Relaxed structures: CaPbSn2O6

One point defect at a time was put into CaPbSn2O6: O vacancy (site 2 of 4); Pb-on-Sn antisite; O interstitial. The perfect cell has 30 atoms. Its lattice was held, and the atoms relaxed.

CaPbSn2O6 (Amm2), relaxed in HSE06:
{"group": "Amm2", "cell": {"a": 3.776, "b": 7.705, "c": 9.847}, "sites": [["Ca", "2a", 0, 0, 0.944], ["O", "2b", 0.5, 0, 0.3102], ["O", "2b", 0.5, 0, 0.7713], ["O", "4d", 0, 0.2431, 0.2994], ["O", "4e", 0.5, 0.2004, 0.0319], ["Pb", "2a", 0, 0, 0.4546], ["Sn", "4e", 0.5, 0.246, 0.2247]]}

A neutral O vacancy (site 2 of 4) in CaPbSn2O6 (Amm2), 30-atom cell, relaxed in HSE06:
29
Lattice="3.7757 -3.8524 -4.9237 -3.7757 3.8524 -4.9237 3.7757 7.7048 0" pbc="T T T"
Sn 2.171 1.874 -7.673
Sn 1.895 5.86 -7.578
O 1.986 3.887 -7.153
O 0.129 1.845 -6.976
O -0.017 5.886 -6.887
O 3.796 5.943 -6.884
O 2.055 -0.036 -6.831
O 1.878 7.759 -6.731
Ca 0.145 3.802 -5.577
Pb 0.129 0.121 -5.419
Ca 3.764 4.005 -5.358
Pb -0.081 7.835 -5.432
Pb 3.795 -0.461 -5.129
O -1.93 2.283 -4.654
O 1.905 5.371 -4.668
O 1.897 2.335 -4.595
O 5.653 2.411 -4.55
O -2.145 5.515 -4.645
O 5.78 5.477 -4.586
Sn 1.637 5.73 -2.774
Sn 1.88 1.941 -2.7
Sn 5.688 5.747 -2.655
Sn 1.876 9.641 -2.744
O 1.987 -0.021 -2.219
O 1.671 7.682 -2.218
O 3.676 5.716 -2.122
O -0.02 1.786 -2.007
O 1.708 3.855 -1.874
Ca 3.726 7.611 -0.55

A neutral O vacancy (site 2 of 4) in CaPbSn2O6 (Amm2), 30-atom cell, relaxed in PBEsol:
29
Lattice="3.7885 -3.863 -4.8369 -3.7885 3.863 -4.8369 3.7885 7.7259 0" pbc="T T T"
Sn 2.175 1.873 -7.528
Sn 1.894 5.889 -7.42
O 1.998 3.898 -7.034
O 0.14 1.84 -6.84
O 2.087 -0.044 -6.687
O -0.024 5.906 -6.725
O 3.818 5.969 -6.747
O 1.88 7.778 -6.545
Ca 0.143 3.813 -5.489
Pb 0.142 0.107 -5.268
Ca 3.783 4.016 -5.268
Pb -0.121 7.872 -5.278
Pb 3.797 -0.464 -4.992
O -1.943 2.311 -4.646
O 1.939 2.351 -4.572
O 1.919 5.382 -4.648
O -2.142 5.509 -4.608
O 5.667 2.428 -4.5
O 5.798 5.475 -4.528
Sn -1.905 1.947 -2.721
Sn 1.893 1.951 -2.66
Sn 1.637 5.748 -2.738
Sn 5.704 5.752 -2.577
O 2.026 -0.021 -2.19
O 1.657 7.712 -2.181
O 3.674 5.741 -2.081
O -0.02 1.763 -1.993
O 1.696 3.866 -1.827
Ca 3.724 7.64 -0.549

A neutral O vacancy (site 2 of 4) in CaPbSn2O6 (Amm2), 30-atom cell, relaxed in r2SCAN:
29
Lattice="3.8089 -3.8718 -4.8007 -3.8089 3.8718 -4.8007 3.8089 7.7435 0" pbc="T T T"
Sn 2.181 1.876 -7.446
Sn 1.902 5.896 -7.35
O 1.99 3.905 -7.009
O 0.134 1.838 -6.789
O -0.025 5.921 -6.694
O 3.837 5.978 -6.73
O 2.08 -0.049 -6.642
O 1.89 7.788 -6.504
Ca 0.137 3.822 -5.433
Pb 0.135 0.086 -5.227
Ca 3.812 4.017 -5.214
Pb -0.119 7.878 -5.239
Pb 3.822 -0.461 -4.946
O -1.942 2.321 -4.619
O 1.932 5.407 -4.609
O -2.151 5.53 -4.561
O 1.957 2.363 -4.534
O 5.684 2.43 -4.461
O 5.838 5.491 -4.476
Sn -1.911 1.953 -2.697
Sn 1.647 5.763 -2.699
Sn 1.904 1.955 -2.628
Sn 5.735 5.767 -2.527
O 2.027 -0.017 -2.205
O 1.696 7.736 -2.188
O 3.698 5.743 -2.075
O -0.018 1.79 -2
O 1.721 3.872 -1.819
Ca 3.732 7.667 -0.538

A neutral Pb-on-Sn antisite in CaPbSn2O6 (Amm2), 30-atom cell, relaxed in r2SCAN:
30
Lattice="3.8089 -3.8718 -4.8007 -3.8089 3.8718 -4.8007 3.8089 7.7435 0" pbc="T T T"
Sn 1.91 1.889 -7.414
Sn 1.895 5.831 -7.414
O 1.903 3.861 -7.024
O 0.029 1.879 -6.672
O 3.813 1.867 -6.737
O -0.003 5.873 -6.708
O 3.798 5.868 -6.73
O 1.905 0.006 -6.565
O 1.901 7.715 -6.565
Ca 3.788 3.851 -5.366
Ca -0.017 3.878 -5.316
Pb -0.035 0.042 -5.179
Pb 3.84 0.027 -5.183
Pb 0.008 7.767 -5.158
O 5.73 5.335 -4.722
O -1.898 2.324 -4.494
O 1.934 2.329 -4.547
O 5.671 2.305 -4.529
O -1.927 5.413 -4.521
O 1.906 5.387 -4.542
Pb 5.713 5.783 -2.744
Sn -1.904 1.978 -2.578
Sn 1.915 2.006 -2.631
Sn 1.898 5.772 -2.64
O 1.9 7.736 -2.264
O 1.913 0.052 -2.161
O 0.015 2.011 -1.938
O 3.773 5.75 -1.889
O 1.908 3.887 -1.788
Ca 0.044 -0.012 -0.549

A neutral O interstitial in CaPbSn2O6 (Amm2), 30-atom cell, relaxed in HSE06:
31
Lattice="3.7757 -3.8524 -4.9237 -3.7757 3.8524 -4.9237 3.7757 7.7048 0" pbc="T T T"
O 0.901 2.524 -9.541
Sn 1.818 1.942 -7.834
Sn 1.849 5.766 -7.505
Sn 1.96 9.524 -7.43
O 3.759 1.908 -7.105
O 3.826 5.949 -7.144
O 1.908 3.818 -7.031
O 0.148 1.681 -6.749
O 1.836 7.607 -6.698
O 0.014 5.773 -6.608
O 2.166 -0.326 -6.246
Ca 3.888 3.926 -5.519
Pb 3.915 0.441 -5.42
Ca 0.107 3.741 -5.43
Pb 3.816 7.582 -5.22
Pb 0.112 7.897 -5.197
O 1.932 9.319 -4.787
O 2.524 1.991 -4.56
O 2.082 5.332 -4.617
O 5.326 1.881 -4.547
O 5.622 5.034 -4.335
O -1.757 4.09 -3.936
Sn -1.807 2.202 -2.904
Sn 2.066 1.942 -2.656
Sn 1.989 5.84 -2.748
O 0.132 1.779 -2.589
O 1.879 7.773 -2.192
O 2.111 -0.06 -2.132
O 1.851 3.91 -1.967
O 3.796 5.821 -1.823
Ca -0.038 0.366 -0.641

A neutral O interstitial in CaPbSn2O6 (Amm2), 30-atom cell, relaxed in PBEsol:
31
Lattice="3.7885 -3.863 -4.8369 -3.7885 3.863 -4.8369 3.7885 7.7259 0" pbc="T T T"
O 0.97 2.472 -9.424
Sn 1.843 1.846 -7.655
Sn 1.834 5.73 -7.26
Sn 1.943 9.543 -7.322
O 3.821 1.919 -7.005
O 3.835 5.968 -6.962
O 1.899 3.757 -6.864
O 0.11 1.654 -6.642
O 1.768 7.625 -6.607
O -0.014 5.743 -6.339
O 2.147 -0.146 -6.224
Ca 3.919 3.912 -5.419
Pb 3.951 0.438 -5.272
Ca 0.06 3.642 -5.335
Pb 3.802 7.593 -5.084
Pb 0.052 7.929 -5.07
O 1.994 9.331 -4.753
O 2.168 5.383 -4.632
O 2.55 2.058 -4.478
O 5.366 1.902 -4.422
O 5.637 5.12 -4.357
O -1.824 4.053 -3.962
Sn -1.834 2.203 -2.855
Sn 2.018 5.877 -2.745
Sn 2.081 1.958 -2.563
O 0.123 1.817 -2.512
O 2.152 -0.062 -2.155
O 1.876 7.825 -2.177
O 1.927 3.948 -1.928
O 3.802 5.909 -1.763
Ca -0.043 0.372 -0.628

A neutral O interstitial in CaPbSn2O6 (Amm2), 30-atom cell, relaxed in r2SCAN:
31
Lattice="3.8089 -3.8718 -4.8007 -3.8089 3.8718 -4.8007 3.8089 7.7435 0" pbc="T T T"
O 0.977 2.487 -9.38
Sn 1.849 1.889 -7.621
Sn 1.853 5.753 -7.185
Sn 1.959 9.565 -7.191
O 3.829 1.907 -6.98
O 3.861 5.985 -6.947
O 1.915 3.779 -6.841
O 0.139 1.664 -6.588
O 1.789 7.633 -6.536
O -0.015 5.758 -6.319
O 2.181 -0.229 -6.125
Ca 3.954 3.919 -5.36
Ca 0.092 3.67 -5.254
Pb 3.966 0.448 -5.234
Pb 3.875 7.617 -5.036
Pb 0.057 7.949 -5.028
O 1.965 9.394 -4.754
O 2.158 5.373 -4.606
O 5.375 1.906 -4.382
O 2.565 2.043 -4.44
O 5.673 5.128 -4.264
O -1.827 4.079 -3.895
Sn -1.842 2.213 -2.844
Sn 2.016 5.88 -2.725
O 0.126 1.841 -2.599
Sn 2.083 1.959 -2.529
O 1.892 7.838 -2.191
O 2.126 -0.056 -2.115
O 1.918 3.952 -1.932
O 3.8 5.899 -1.77
Ca -0.051 0.366 -0.618
